Relaxed structures: ZnSnO2

In ZnSnO2, every Zn atom was replaced by Cu or Cd. Each began in the structure of ZnSnO2, and the atoms and the lattice relaxed within its symmetry.

ZnSnO2 (I4mm), relaxed in PBE (GPAW):
{"group": "I4mm", "cell": {"a": 3.835, "c": 8.97}, "sites": [["O", "4b", 0, 0.5, 0.4967], ["Sn", "2a", 0, 0, 0.1057], ["Zn", "2a", 0, 0, 0.4009]]}

CdSnO2 (I4mm), relaxed in PBE (GPAW):
{"group": "I4mm", "cell": {"a": 3.908, "c": 9.736}, "sites": [["Cd", "2a", 0, 0, 0.384], ["O", "4b", 0, 0.5, 0.0079], ["Sn", "2a", 0, 0, 0.1001]]}

CdSnO2 (I4mm), held on the lattice of ZnSnO2, relaxed in PBE (GPAW):
{"group": "I4mm", "cell": {"a": 3.835, "c": 8.97}, "sites": [["Cd", "2a", 0, 0, 0.3834], ["O", "4b", 0, 0.5, 0.0078], ["Sn", "2a", 0, 0, 0.101]]}
